Tetragonal Nb3Mo5 from first principles

This crystal was built from Ta3Mo5 (P-4m2) by replacing Ta by Nb.

Method
Structure relaxed by r2SCAN in our DFT code. Also run on that structure: the hybrid HSE06 (our DFT code). Relaxed separately: PBEsol (our DFT code).

Computing times, on virtual CPUs of a shared AMD EPYC server
Method | k-points | One run
r2SCAN (our DFT code) | 8×8×6 | 50 s on 1 CPU
PBEsol (our DFT code) | 8×8×6 | 42 s on 1 CPU
MS0 (VASP) | 8×8×6 | not given
r2SCAN+SOC (our DFT code) | 8×8×6 | 75 s on 2 CPUs
HSE06 (our DFT code) | 7×7×5 | 46 s on 6 CPUs
HISS (our DFT code) | 7×7×5 | 65 s on 6 CPUs
One run is the wall time to compute the 8-atom cell from scratch, at fixed geometry with those k-points, plus any analysis of its bands, orbitals and charges, which differs between methods.

The resistivity is only the part that phonons cause in a perfect, ordered crystal, by the Boltzmann equation with harmonic phonons and no thermal expansion. In tests, half of 74 compounds measured 1.1 to 2 times r2SCAN's value, or 1.2 to 2.1 times PBEsol's, in part from their defects. A quarter measured more, carbides often several times as much, and a few about a third less than was computed. The mean over directions is the inverse of the mean conductivity, and is near a polycrystal's value. HSE06 tends to make a metal's bands too wide and its moments too large, so a GGA is often nearer to measurement. The density of states is a broadened average over interpolated bands, and can be 20% or more from the value at the Fermi level itself.

Structure
The crystal is tetragonal (P-4m2). Its primitive cell in POSCAR format:
Nb3Mo5
1.0
4.5253 0 0
0 4.5253 0
0 0 6.3966
Mo Nb
5 3
Direct
0.5 0.5 0
0.5 0.5 0.5
0 0 0.5
0 0.5 0.7481
0.5 0 0.2519
0 0 0
0 0.5 0.2537
0.5 0 0.7463

Properties
Property | r2SCAN | HSE06 | PBEsol
Formation energy (eV/atom) | −0.094 | n/a | −0.094
Volume per atom (Å³) | 16.37 | n/a | 16.02
Resistivity from phonons at 300 K (mean over directions), in μΩ cm | 5.29 | n/a | 5.05
Bulk modulus (GPa) | n/a | n/a | 244
Density of states at E_F (states/eV per atom) | 0.53 | 0.44 | 0.54
Shear modulus (GPa) | n/a | n/a | 98

It has no band gap in r2SCAN, and the states at the Fermi level are mainly Mo d and Nb d. It has none in HSE06 or HISS either. The machine-learned potential PET-OMAD-S disagrees on the shear modulus, giving 71 GPa.

Stability
At 0 K, r2SCAN finds no imaginary vibration in a supercell of 144 atoms.